Relaxed structures: SnSi2

A uniaxial stress strained SnSi2 along [001]. Positive strain is tensile. The atoms and the rest of the lattice relaxed, so that the only stress is the imposed one.

SnSi2 (C2/m), relaxed in PBEsol (our DFT code):
{"group": "C2/m", "cell": {"a": 17.741, "b": 3.997, "c": 8.307, "beta": 103.1}, "sites": [["Si", "4i", 0.0469, 0.5, 0.4196], ["Si", "4i", 0.1228, 0, 0.4503], ["Si", "4i", 0.2059, 0, 0.2637], ["Si", "4i", 0.2183, 0, 0.7001], ["Sn", "4i", 0.0382, 0.5, 0.8745], ["Sn", "4i", 0.1483, 0, 0.9435]]}

SnSi2 (C2/m), relaxed in PBE (SIESTA):
{"group": "C2/m", "cell": {"a": 18.048, "b": 4.057, "c": 8.431, "beta": 103.01}, "sites": [["Si", "4i", 0.0472, 0.5, 0.4204], ["Si", "4i", 0.1233, 0, 0.4508], ["Si", "4i", 0.2064, 0, 0.2643], ["Si", "4i", 0.2182, 0, 0.7004], ["Sn", "4i", 0.0379, 0.5, 0.8736], ["Sn", "4i", 0.1477, 0, 0.9436]]}

SnSi2 (C2/m), -1% uniaxial strain along [001], relaxed in PBEsol (our DFT code):
{"group": "C2/m", "cell": {"a": 17.786, "b": 4.007, "c": 8.224, "beta": 102.92}, "sites": [["Si", "4i", 0.0473, 0.5, 0.4203], ["Si", "4i", 0.1224, 0, 0.4505], ["Si", "4i", 0.2063, 0, 0.2645], ["Si", "4i", 0.2187, 0, 0.6997], ["Sn", "4i", 0.0386, 0.5, 0.8743], ["Sn", "4i", 0.1479, 0, 0.9433]]}

SnSi2 (C2/m), -1% uniaxial strain along [001], relaxed in PBE (SIESTA):
{"group": "C2/m", "cell": {"a": 18.083, "b": 4.07, "c": 8.346, "beta": 102.84}, "sites": [["Si", "4i", 0.0477, 0.5, 0.4211], ["Si", "4i", 0.1231, 0, 0.4511], ["Si", "4i", 0.2067, 0, 0.2643], ["Si", "4i", 0.2187, 0, 0.7008], ["Sn", "4i", 0.0381, 0.5, 0.8732], ["Sn", "4i", 0.1468, 0, 0.943]]}

SnSi2 (C2/m), +1% uniaxial strain along [001], relaxed in PBEsol (our DFT code):
{"group": "C2/m", "cell": {"a": 17.696, "b": 3.987, "c": 8.39, "beta": 103.28}, "sites": [["Si", "4i", 0.0466, 0.5, 0.4192], ["Si", "4i", 0.1232, 0, 0.4501], ["Si", "4i", 0.2056, 0, 0.2629], ["Si", "4i", 0.218, 0, 0.7005], ["Sn", "4i", 0.0378, 0.5, 0.8745], ["Sn", "4i", 0.1487, 0, 0.9438]]}

SnSi2 (C2/m), +1% uniaxial strain along [001], relaxed in PBE (SIESTA):
{"group": "C2/m", "cell": {"a": 18.007, "b": 4.046, "c": 8.515, "beta": 103.2}, "sites": [["Si", "4i", 0.047, 0.5, 0.4202], ["Si", "4i", 0.1236, 0, 0.4507], ["Si", "4i", 0.206, 0, 0.2639], ["Si", "4i", 0.218, 0, 0.7004], ["Sn", "4i", 0.0375, 0.5, 0.8736], ["Sn", "4i", 0.1484, 0, 0.9437]]}

SnSi2 (C2/m), +2% uniaxial strain along [001], relaxed in PBEsol (our DFT code):
{"group": "C2/m", "cell": {"a": 17.654, "b": 3.974, "c": 8.473, "beta": 103.48}, "sites": [["Si", "4i", 0.0462, 0.5, 0.4188], ["Si", "4i", 0.1235, 0, 0.4498], ["Si", "4i", 0.2054, 0, 0.2628], ["Si", "4i", 0.2176, 0, 0.7002], ["Sn", "4i", 0.0375, 0.5, 0.8746], ["Sn", "4i", 0.1497, 0, 0.9443]]}

SnSi2 (C2/m), +2% uniaxial strain along [001], relaxed in PBE (SIESTA):
{"group": "C2/m", "cell": {"a": 17.97, "b": 4.033, "c": 8.599, "beta": 103.38}, "sites": [["Si", "4i", 0.0466, 0.5, 0.4196], ["Si", "4i", 0.1238, 0, 0.4503], ["Si", "4i", 0.2058, 0, 0.2642], ["Si", "4i", 0.2176, 0, 0.6998], ["Sn", "4i", 0.0373, 0.5, 0.8738], ["Sn", "4i", 0.1496, 0, 0.9445]]}

SnSi2 (C2/m), +2% uniaxial strain along [001], other dimensions held, relaxed in PBEsol (our DFT code):
{"group": "C2/m", "cell": {"a": 17.76, "b": 3.997, "c": 8.473, "beta": 103.35}, "sites": [["Si", "4i", 0.0464, 0.5, 0.419], ["Si", "4i", 0.1236, 0, 0.45], ["Si", "4i", 0.2056, 0, 0.2627], ["Si", "4i", 0.2176, 0, 0.7008], ["Sn", "4i", 0.0375, 0.5, 0.8745], ["Sn", "4i", 0.1487, 0, 0.9439]]}

SnSi2 (C2/m), +2% uniaxial strain along [001], other dimensions held, relaxed in PBE (SIESTA):
{"group": "C2/m", "cell": {"a": 18.066, "b": 4.057, "c": 8.599, "beta": 103.26}, "sites": [["Si", "4i", 0.0468, 0.5, 0.4197], ["Si", "4i", 0.1238, 0, 0.4505], ["Si", "4i", 0.2062, 0, 0.2641], ["Si", "4i", 0.2176, 0, 0.7004], ["Sn", "4i", 0.0374, 0.5, 0.8738], ["Sn", "4i", 0.1487, 0, 0.9442]]}
